Relaxed structures from a DFT study of Zr on B's site in BP (F-43m)

They can include metastable forms and reference structures, such as a clean host or a free molecule. Learned potentials proposed many of the starting structures, and made any amorphous part.

A periodic cell (B63P64Zr, atomic moments summing to 0.4 μB), relaxed in r2SCAN:
128
Lattice="-9.0723 0 9.0723 0 9.0723 9.0723 -9.0723 9.0723 0" pbc="T T T"
B -2.223 2.224 0.016
B -4.51 4.511 -0.001
Zr -8.491 8.497 0.56
B -2.361 0.018 2.346
B -0.022 2.363 2.348
B -6.809 4.548 2.26
B -2.275 4.545 2.268
B -4.547 6.808 2.262
P -3.407 3.406 3.4
P -5.677 5.677 3.393
P -7.963 7.964 3.414
P -10.214 10.214 3.411
B -2.276 2.273 4.54
B -4.542 4.541 4.529
B -6.808 6.809 4.524
B -13.605 9.074 4.537
B -9.087 9.085 4.547
B -9.076 13.602 4.536
B -9.072 4.512 4.559
B -11.345 6.797 4.55
B -6.798 11.345 4.551
P -5.671 3.406 5.664
P -7.942 5.672 5.667
P -3.407 5.67 5.664
P -10.211 7.937 5.675
P -5.672 7.942 5.667
P -12.475 10.206 5.668
P -7.939 10.21 5.675
P -10.208 12.473 5.669
B -6.723 0.02 6.708
B -0.022 6.721 6.704
B -9.055 2.225 6.844
B -4.531 2.274 6.795
B -11.326 4.515 6.817
B -6.802 4.545 6.797
B -2.275 4.53 6.797
B -13.593 6.798 6.799
B -9.072 6.805 6.805
B -4.546 6.801 6.797
B -11.34 9.075 6.803
B -6.806 9.071 6.805
B -2.223 9.056 6.845
B -9.077 11.338 6.804
B -4.514 11.325 6.818
B -6.799 13.591 6.798
P -7.929 3.413 7.934
P -10.201 5.667 7.941
P -5.669 5.668 7.938
P -12.467 7.937 7.931
P -7.938 7.937 7.939
P -3.413 7.929 7.934
P -14.731 10.213 7.929
P -10.206 10.203 7.937
P -5.667 10.201 7.941
P -12.475 12.473 7.935
P -7.938 12.465 7.931
P -10.214 14.732 7.928
B -6.726 2.358 9.052
B -9.066 4.538 9.076
B -2.359 6.725 9.053
B -11.339 6.805 9.072
B -6.804 6.803 9.072
B -13.595 9.085 9.056
B -9.071 9.07 9.072
B -4.538 9.066 9.077
B -11.34 11.339 9.067
B -6.806 11.338 9.072
B -13.607 13.604 9.069
B -9.087 13.593 9.056
P -10.209 3.415 10.214
P -12.477 5.672 10.201
P -7.934 5.669 10.209
P -10.204 7.937 10.206
P -5.671 7.933 10.208
P -14.725 7.966 10.179
P -12.468 10.21 10.204
P -7.938 10.203 10.205
P -3.413 10.208 10.213
P -14.697 12.51 10.205
P -10.212 12.466 10.204
P -5.672 12.476 10.201
P -12.514 14.695 10.204
P -7.967 14.727 10.175
P -16.82 10.561 10.405
P -10.552 16.822 10.397
B -9.071 6.802 11.339
B -11.339 9.071 11.336
B -6.803 9.07 11.339
B -13.591 11.344 11.345
B -9.071 11.338 11.337
B -4.546 11.346 11.34
B -15.872 13.611 11.344
B -11.345 13.592 11.344
B -13.612 15.871 11.344
B -15.831 9.134 11.386
B -9.13 15.83 11.385
P -10.205 5.668 12.473
P -12.478 7.942 12.47
P -7.934 7.932 12.471
P -14.702 10.216 12.512
P -10.202 10.201 12.475
P -5.669 10.204 12.473
P -17.011 12.512 12.519
P -12.462 12.462 12.491
P -7.942 12.478 12.469
P -14.737 14.736 12.476
P -10.216 14.702 12.512
P -12.513 17.01 12.518
B -11.348 6.801 13.596
B -13.584 9.074 13.632
B -9.065 9.065 13.603
B -11.326 11.326 13.628
B -6.802 11.347 13.596
B -13.602 13.601 13.614
B -15.871 15.87 13.603
P -10.21 7.929 14.727
P -7.929 10.209 14.727
P -17.012 14.692 14.699
P -14.695 17.011 14.702
P -12.44 10.186 14.775
P -10.186 12.44 14.774
P -14.723 12.461 14.753
P -12.463 14.723 14.753
P -16.811 16.805 16.639
P -12.439 12.44 17.029
P -14.703 14.701 16.999
P -10.106 10.108 17.106
B -15.831 15.831 18.081

A periodic cell (B26P27Zr, charge +1), relaxed in HSE06:
54
Lattice="-6.8043 0 6.8043 0 6.8043 6.8043 -6.8043 6.8043 0" pbc="T T T"
Zr -0.48 0.491 0.541
B -6.753 4.453 2.312
B -4.451 6.753 2.315
P -3.383 3.386 3.37
P -5.656 5.657 3.385
P -7.903 7.908 3.396
B -2.251 2.255 4.506
B -4.518 4.518 4.516
B -6.778 6.782 4.532
P -5.66 3.395 5.639
P -7.927 5.66 5.649
P -3.394 5.66 5.638
P -10.182 7.921 5.634
P -7.916 10.186 5.635
P -5.656 7.931 5.65
B -4.464 2.31 6.74
B -2.307 4.465 6.74
B -6.779 4.532 6.778
B -9.055 6.797 6.79
B -4.527 6.784 6.779
B -6.793 9.058 6.79
P -7.908 3.402 7.893
P -10.184 5.653 7.907
P -5.658 5.662 7.915
P -7.926 7.928 7.915
P -3.396 7.913 7.893
P -10.2 10.203 7.906
P -5.65 10.187 7.907
P -12.106 8.145 8.14
P -8.142 12.109 8.135
B -4.511 9.058 9.05
B -9.054 4.514 9.05
B -4.532 4.536 9.064
B -6.792 6.796 9.051
B -13.56 9.11 9.105
B -9.057 9.06 9.056
B -9.103 13.567 9.104
P -7.92 5.653 10.171
P -10.191 7.919 10.197
P -5.649 7.925 10.17
P -12.467 10.247 10.231
P -7.915 10.193 10.194
P -10.242 12.471 10.23
B -9.104 6.765 11.262
B -11.335 9.069 11.333
B -6.766 9.106 11.261
B -9.063 11.337 11.332
B -6.797 4.569 11.363
B -4.564 6.803 11.362
P -8.109 8.109 12.135
P -10.237 10.241 12.454
P -12.55 12.56 12.524
B -9.101 9.107 13.542
B -11.369 11.373 13.595

A periodic cell (B26P27Zr, net moment 1 μB), relaxed in HSE06:
54
Lattice="-6.8043 0 6.8043 0 6.8043 6.8043 -6.8043 6.8043 0" pbc="T T T"
Zr -0.549 0.078 0.626
B -4.485 2.264 2.271
B -6.686 4.523 2.327
B -9.128 6.809 2.386
P -3.352 3.404 3.39
P -5.598 5.704 3.393
P -7.886 7.919 3.412
B -6.735 2.303 4.498
B -4.484 4.551 4.528
B -6.748 6.799 4.549
B -9.03 9.07 4.534
B -9.028 4.527 4.568
B -11.357 6.795 4.597
P -5.619 3.408 5.649
P -3.36 5.701 5.636
P -7.89 5.666 5.672
P -10.161 7.927 5.656
P -5.624 7.944 5.667
P -7.891 10.203 5.653
B -2.28 4.515 6.726
B -9.03 2.269 6.774
B -4.454 2.303 6.756
B -11.31 4.543 6.803
B -6.749 4.531 6.798
B -9.021 6.805 6.805
B -4.498 6.797 6.8
B -6.763 9.078 6.809
P -7.879 3.39 7.913
P -10.151 5.665 7.926
P -5.627 5.664 7.931
P -7.892 7.938 7.931
P -3.364 7.918 7.926
P -10.181 10.197 7.896
P -5.622 10.21 7.933
P -12.205 8.056 8.031
P -8.428 11.888 8.467
B -9.016 4.523 9.059
B -11.217 6.814 9.109
B -6.758 6.803 9.069
B -13.548 9.072 9.078
B -9.012 9.082 9.066
B -11.316 11.327 9.078
P -7.892 5.663 10.187
P -10.136 7.944 10.192
P -5.622 7.933 10.198
P -12.446 10.206 10.214
P -7.859 10.208 10.22
P -10.244 12.457 10.286
B -9.049 6.817 11.28
B -11.293 9.068 11.339
B -13.565 11.343 11.347
P -7.967 8.044 12.259
P -10.181 10.208 12.482
P -12.507 12.494 12.524

A periodic cell (B26P27Zr, charge -1), relaxed in HSE06:
54
Lattice="-6.8043 0 6.8043 0 6.8043 6.8043 -6.8043 6.8043 0" pbc="T T T"
Zr -6.162 6.168 0.057
B -2.309 0.048 2.32
B -4.544 2.29 2.259
B -0.046 2.316 2.32
B -2.288 4.547 2.262
P -3.42 3.421 3.4
P -5.706 5.706 3.383
P -7.969 7.973 3.411
B -4.476 0.098 4.537
B -9.056 4.547 4.527
B -0.1 4.486 4.542
B -4.566 4.566 4.525
B -6.83 6.831 4.537
B -4.548 9.06 4.527
B -2.297 2.299 4.576
P -5.689 3.428 5.659
P -7.95 5.691 5.663
P -3.427 5.689 5.659
P -10.228 7.985 5.705
P -5.69 7.951 5.662
P -7.986 10.231 5.705
B -4.535 2.35 6.832
B -2.347 4.536 6.832
B -6.821 4.557 6.809
B -9.081 6.833 6.809
B -4.555 6.823 6.809
B -6.833 9.083 6.808
P -7.952 3.406 7.927
P -10.217 5.68 7.899
P -5.686 5.688 7.938
P -7.951 7.952 7.942
P -3.402 7.954 7.926
P -10.242 10.244 7.944
P -5.679 10.217 7.897
P -12.453 8.148 8.031
P -8.135 12.45 8.031
B -4.566 4.568 9.098
B -11.369 6.834 9.062
B -6.814 6.814 9.093
B -9.092 9.092 9.068
B -6.833 11.364 9.065
P -7.959 5.669 10.205
P -10.214 7.932 10.184
P -5.667 7.958 10.203
P -12.53 10.215 10.216
P -7.93 10.21 10.185
P -10.205 12.53 10.211
B -9.083 6.816 11.332
B -6.814 9.079 11.333
P -11.939 11.944 11.871
P -7.864 7.859 12.442
P -10.126 10.129 12.446
B -9.001 9.005 13.59
B -11.214 11.217 13.594

A periodic cell (B26P27Zr, charge +2, net moment 1 μB), relaxed in HSE06:
54
Lattice="-6.8043 0 6.8043 0 6.8043 6.8043 -6.8043 6.8043 0" pbc="T T T"
Zr -0.413 0.437 0.614
P -3.39 3.393 3.364
P -5.671 5.672 3.376
P -7.905 7.912 3.397
B -2.258 2.263 4.496
B -9.068 4.532 4.537
B -4.531 4.528 4.495
B -6.784 6.789 4.53
B -2.299 6.764 4.465
B -4.573 0.01 4.565
P -5.669 3.418 5.63
P -3.42 5.669 5.627
P -10.178 7.925 5.631
P -7.921 10.183 5.632
P -7.931 5.667 5.652
P -5.663 7.935 5.652
B -4.468 2.325 6.702
B -2.325 4.47 6.699
B -6.785 4.542 6.78
B -9.057 6.803 6.789
B -4.536 6.79 6.779
B -6.799 9.061 6.789
P -7.907 3.409 7.899
P -10.181 5.658 7.905
P -5.667 5.672 7.919
P -7.927 7.931 7.915
P -3.403 7.913 7.898
P -10.206 10.211 7.949
P -5.654 10.186 7.905
P -12.056 8.249 8.176
P -8.239 12.066 8.16
B -9.057 4.521 9.053
B -4.547 4.554 9.077
B -11.271 6.765 9.09
B -6.798 6.803 9.054
B -13.563 9.132 9.11
B -9.052 9.056 9.063
B -4.518 9.062 9.052
B -6.767 11.272 9.088
B -9.12 13.572 9.105
P -7.924 5.658 10.173
P -10.191 7.934 10.209
P -5.654 7.929 10.173
P -7.926 10.194 10.208
P -12.465 10.262 10.258
P -10.252 12.473 10.255
B -11.332 9.075 11.343
B -6.769 9.1 11.273
B -6.808 4.582 11.372
P -8.075 8.068 12.187
P -10.224 10.231 12.471
P -12.54 12.552 12.541
B -9.08 9.085 13.558
B -11.359 11.364 13.601

A periodic cell (B26P27Zr, charge -1, net moment 2 μB), relaxed in HSE06:
54
Lattice="-6.8043 0 6.8043 0 6.8043 6.8043 -6.8043 6.8043 0" pbc="T T T"
B -4.502 2.285 2.239
B -6.739 4.53 2.304
B -9.096 6.851 2.35
P -3.371 3.426 3.37
P -5.643 5.715 3.361
P -7.898 7.963 3.377
B -4.524 0.026 4.537
B -6.761 2.307 4.496
B -2.231 2.289 4.516
B -4.516 4.573 4.503
B -6.778 6.826 4.523
B -9.053 4.542 4.56
P -5.645 3.429 5.628
P -3.378 5.706 5.628
P -10.179 7.959 5.636
P -5.646 7.96 5.645
P -7.906 10.233 5.636
P -7.914 5.689 5.653
B -4.522 2.286 6.744
B -2.306 4.506 6.721
B -9.032 2.275 6.77
B -11.317 4.55 6.769
B -6.776 4.554 6.784
B -9.05 6.826 6.784
B -4.513 6.816 6.785
B -6.787 9.094 6.787
Zr -7.305 13.291 7.263
P -7.902 3.413 7.907
P -10.191 5.694 7.904
P -5.651 5.684 7.913
P -3.36 7.932 7.906
P -7.919 7.954 7.911
P -10.238 10.179 7.882
P -5.652 10.235 7.904
P -12.373 8.043 7.955
P -8.561 11.836 8.534
B -9.044 4.557 9.037
B -6.758 2.313 9.071
B -4.534 4.548 9.064
B -11.301 6.845 9.054
B -6.781 6.824 9.052
B -9.056 9.075 9.054
P -7.918 5.685 10.172
P -10.189 7.942 10.165
P -5.637 7.959 10.173
P -12.471 10.236 10.191
P -7.9 10.2 10.214
P -10.231 12.497 10.247
B -6.766 4.556 11.312
B -9.071 6.841 11.275
B -11.317 9.09 11.318
P -7.965 8.035 12.296
P -12.43 12.478 12.406
P -10.188 10.21 12.474

A periodic cell (B26P27Zr, charge +1), relaxed in DD-RSH-CAM:
54
Lattice="-6.8043 0 6.8043 0 6.8043 6.8043 -6.8043 6.8043 0" pbc="T T T"
Zr -0.479 0.491 0.542
B -6.752 4.453 2.312
B -4.452 6.752 2.315
P -3.383 3.386 3.369
P -5.655 5.657 3.384
P -7.903 7.908 3.396
B -2.251 2.256 4.507
B -4.518 4.518 4.516
B -6.778 6.782 4.531
P -5.661 3.394 5.639
P -7.927 5.66 5.649
P -3.394 5.661 5.638
P -10.182 7.92 5.634
P -5.656 7.93 5.65
P -7.915 10.186 5.634
B -4.465 2.31 6.739
B -2.307 4.465 6.739
B -6.779 4.532 6.779
B -9.055 6.796 6.79
B -4.526 6.784 6.779
B -6.793 9.057 6.79
P -7.908 3.402 7.893
P -10.184 5.653 7.907
P -5.657 5.662 7.915
P -7.925 7.928 7.915
P -3.395 7.914 7.893
P -10.199 10.202 7.906
P -5.65 10.188 7.906
P -12.108 8.145 8.139
P -8.142 12.11 8.135
B -9.055 4.514 9.051
B -4.532 4.536 9.064
B -6.792 6.796 9.051
B -13.561 9.111 9.106
B -9.056 9.059 9.057
B -4.511 9.058 9.05
B -9.104 13.568 9.105
P -7.92 5.653 10.17
P -10.191 7.918 10.196
P -5.649 7.925 10.17
P -12.466 10.247 10.231
P -7.914 10.193 10.194
P -10.242 12.471 10.23
B -9.103 6.765 11.262
B -11.334 9.068 11.333
B -6.766 9.105 11.261
B -9.063 11.337 11.332
B -6.797 4.569 11.363
B -4.564 6.803 11.362
P -8.108 8.108 12.138
P -10.237 10.241 12.453
P -12.551 12.561 12.525
B -9.102 9.107 13.542
B -11.369 11.373 13.595

A periodic cell (B26P27Zr, net moment 1 μB), relaxed in DD-RSH-CAM:
54
Lattice="-6.8043 0 6.8043 0 6.8043 6.8043 -6.8043 6.8043 0" pbc="T T T"
Zr -0.553 0.082 0.633
B -4.486 2.265 2.272
B -6.684 4.525 2.326
B -9.129 6.81 2.388
P -3.352 3.404 3.389
P -5.598 5.706 3.392
P -7.886 7.918 3.412
B -6.735 2.303 4.498
B -4.485 4.552 4.528
B -6.748 6.799 4.55
B -9.03 9.07 4.534
B -9.027 4.526 4.569
B -11.357 6.795 4.598
P -5.619 3.408 5.648
P -3.36 5.702 5.635
P -7.89 5.665 5.672
P -10.161 7.926 5.655
P -5.624 7.944 5.666
P -7.89 10.203 5.652
B -2.278 4.517 6.724
B -9.029 2.268 6.775
B -4.453 2.304 6.754
B -11.311 4.544 6.802
B -6.748 4.531 6.798
B -9.021 6.805 6.805
B -4.498 6.797 6.8
B -6.763 9.078 6.809
P -7.879 3.39 7.912
P -10.151 5.664 7.925
P -5.627 5.664 7.931
P -7.891 7.938 7.931
P -3.364 7.917 7.926
P -10.179 10.198 7.896
P -5.622 10.21 7.932
P -12.204 8.055 8.03
P -8.432 11.885 8.469
B -9.016 4.523 9.06
B -11.216 6.813 9.109
B -6.758 6.803 9.068
B -13.55 9.071 9.078
B -9.011 9.082 9.066
B -11.316 11.326 9.078
P -7.891 5.662 10.187
P -10.135 7.944 10.192
P -5.622 7.932 10.197
P -12.446 10.205 10.214
P -7.86 10.209 10.219
P -10.244 12.455 10.286
B -9.049 6.816 11.28
B -11.292 9.067 11.338
B -13.565 11.344 11.348
P -7.965 8.041 12.26
P -10.181 10.208 12.481
P -12.512 12.498 12.527

A periodic cell (B26P27Zr, charge -1), relaxed in DD-RSH-CAM:
54
Lattice="-6.8043 0 6.8043 0 6.8043 6.8043 -6.8043 6.8043 0" pbc="T T T"
Zr -6.157 6.162 0.065
B -2.31 0.05 2.322
B -4.544 2.29 2.259
B -0.048 2.317 2.322
B -2.289 4.547 2.262
P -3.42 3.421 3.399
P -5.706 5.707 3.382
P -7.97 7.974 3.411
B -4.478 0.098 4.539
B -9.056 4.547 4.526
B -0.1 4.488 4.544
B -4.566 4.567 4.524
B -6.83 6.832 4.536
B -4.547 9.06 4.527
B -2.298 2.3 4.577
P -5.69 3.429 5.657
P -7.95 5.692 5.662
P -3.428 5.689 5.658
P -10.228 7.985 5.705
P -5.69 7.952 5.661
P -7.985 10.231 5.705
B -4.536 2.351 6.831
B -2.348 4.537 6.832
B -6.822 4.558 6.809
B -9.082 6.833 6.809
B -4.555 6.823 6.809
B -6.833 9.083 6.808
P -7.953 3.406 7.926
P -10.216 5.68 7.897
P -5.686 5.688 7.938
P -7.951 7.952 7.94
P -3.403 7.954 7.925
P -10.243 10.245 7.944
P -5.679 10.216 7.895
P -12.455 8.149 8.031
P -8.136 12.451 8.031
B -4.567 4.569 9.1
B -11.369 6.833 9.062
B -6.815 6.815 9.093
B -9.092 9.092 9.067
B -6.832 11.364 9.065
P -7.958 5.67 10.204
P -10.214 7.932 10.182
P -5.667 7.958 10.202
P -12.53 10.216 10.217
P -7.93 10.21 10.183
P -10.206 12.53 10.211
B -9.082 6.816 11.332
B -6.815 9.078 11.334
P -11.937 11.942 11.871
P -7.859 7.854 12.444
P -10.125 10.128 12.444
B -8.999 9.004 13.589
B -11.211 11.214 13.595

A periodic cell (B26P27Zr, charge +2, net moment 1 μB), relaxed in DD-RSH-CAM:
54
Lattice="-6.8043 0 6.8043 0 6.8043 6.8043 -6.8043 6.8043 0" pbc="T T T"
Zr -0.419 0.444 0.616
P -3.39 3.393 3.365
P -5.671 5.672 3.376
P -7.905 7.912 3.398
B -2.258 2.263 4.497
B -9.068 4.531 4.536
B -4.531 4.528 4.496
B -6.784 6.789 4.53
B -2.299 6.764 4.464
B -4.574 0.009 4.565
P -5.67 3.417 5.63
P -3.42 5.669 5.627
P -10.178 7.924 5.631
P -7.919 10.183 5.631
P -7.931 5.667 5.651
P -5.662 7.935 5.652
B -4.469 2.324 6.701
B -2.324 4.47 6.698
B -6.785 4.541 6.779
B -9.057 6.802 6.788
B -4.535 6.79 6.779
B -6.798 9.061 6.789
P -7.907 3.409 7.899
P -10.181 5.657 7.904
P -5.666 5.672 7.918
P -7.927 7.931 7.915
P -3.402 7.913 7.898
P -10.205 10.21 7.947
P -5.654 10.186 7.904
P -12.057 8.247 8.177
P -8.237 12.066 8.161
B -9.058 4.521 9.054
B -4.547 4.554 9.076
B -11.27 6.763 9.091
B -6.798 6.803 9.054
B -13.565 9.132 9.112
B -9.052 9.056 9.062
B -4.517 9.062 9.053
B -6.765 11.272 9.089
B -9.12 13.574 9.106
P -7.923 5.658 10.172
P -10.191 7.934 10.208
P -5.654 7.928 10.173
P -7.926 10.193 10.208
P -12.464 10.262 10.258
P -10.252 12.472 10.255
B -11.332 9.074 11.343
B -6.768 9.099 11.272
B -6.807 4.583 11.373
P -8.076 8.069 12.186
P -10.224 10.231 12.47
P -12.545 12.557 12.544
B -9.081 9.086 13.558
B -11.36 11.365 13.599

A periodic cell (B26P27Zr, charge -1, net moment 2 μB), relaxed in DD-RSH-CAM:
54
Lattice="-6.8043 0 6.8043 0 6.8043 6.8043 -6.8043 6.8043 0" pbc="T T T"
B -4.502 2.285 2.239
B -6.739 4.532 2.302
B -9.098 6.85 2.352
P -3.371 3.426 3.369
P -5.644 5.715 3.359
P -7.897 7.961 3.374
B -4.525 0.026 4.539
B -6.76 2.308 4.495
B -2.23 2.289 4.516
B -4.515 4.574 4.503
B -6.777 6.825 4.522
B -9.053 4.541 4.561
P -5.645 3.43 5.626
P -3.378 5.707 5.628
P -10.177 7.959 5.634
P -5.646 7.959 5.644
P -7.905 10.234 5.636
P -7.913 5.689 5.652
B -4.52 2.288 6.741
B -2.304 4.509 6.721
B -9.031 2.273 6.771
B -11.317 4.551 6.77
B -6.776 4.555 6.784
B -9.049 6.826 6.784
B -4.514 6.816 6.785
B -6.787 9.094 6.787
Zr -7.313 13.299 7.272
P -7.901 3.413 7.906
P -10.191 5.693 7.903
P -5.651 5.684 7.913
P -3.36 7.931 7.905
P -7.918 7.954 7.91
P -10.237 10.179 7.883
P -5.653 10.235 7.903
P -12.37 8.044 7.952
P -8.564 11.831 8.538
B -9.044 4.556 9.037
B -6.759 2.312 9.069
B -4.535 4.548 9.065
B -11.3 6.843 9.053
B -6.781 6.823 9.052
B -9.055 9.074 9.054
P -7.917 5.684 10.172
P -10.188 7.941 10.164
P -5.637 7.958 10.171
P -12.472 10.237 10.191
P -7.901 10.2 10.213
P -10.233 12.494 10.249
B -6.766 4.558 11.315
B -9.07 6.841 11.276
B -11.318 9.089 11.318
P -7.962 8.032 12.295
P -12.436 12.484 12.412
P -10.189 10.209 12.474

A periodic cell (B26P27Zr, atomic moments summing to 0.5 μB), relaxed in r2SCAN:
54
Lattice="-6.8043 0 6.8043 0 6.8043 6.8043 -6.8043 6.8043 0" pbc="T T T"
Zr -0.088 0.535 0.623
B -2.263 4.487 2.273
B -4.519 6.684 2.328
B -6.81 9.124 2.386
P -3.403 3.352 3.391
P -5.702 5.602 3.391
P -7.921 7.889 3.412
B -4.553 4.484 4.529
B -2.306 6.739 4.496
B -6.8 6.75 4.548
B -9.07 9.031 4.535
B -4.53 9.033 4.572
B -6.793 11.354 4.596
P -5.7 3.356 5.639
P -3.409 5.616 5.65
P -10.2 7.891 5.649
P -7.943 5.625 5.667
P -5.667 7.891 5.673
P -7.925 10.163 5.657
B -4.511 2.274 6.72
B -6.795 4.498 6.801
B -4.531 6.749 6.798
B -9.077 6.763 6.808
B -6.805 9.021 6.806
B -2.27 9.035 6.777
B -9.107 11.25 6.758
B -4.542 11.312 6.804
P -7.916 3.365 7.93
P -10.207 5.622 7.935
P -5.662 5.629 7.932
P -7.938 7.892 7.932
P -3.392 7.881 7.914
P -10.202 10.174 7.9
P -5.665 10.152 7.926
P -8.065 12.195 8.038
P -11.893 8.416 8.453
B -6.802 6.759 9.068
B -9.076 9.015 9.067
B -4.524 9.019 9.06
B -6.814 11.217 9.108
B -11.328 11.316 9.08
B -9.072 13.551 9.078
P -7.931 5.624 10.2
P -10.212 7.868 10.22
P -5.663 7.894 10.187
P -7.94 10.137 10.193
P -10.206 12.445 10.213
P -12.459 10.238 10.279
B -6.818 9.048 11.28
B -9.066 11.293 11.339
B -11.34 13.569 11.343
P -8.05 7.975 12.26
P -10.209 10.183 12.483
P -12.482 12.51 12.517
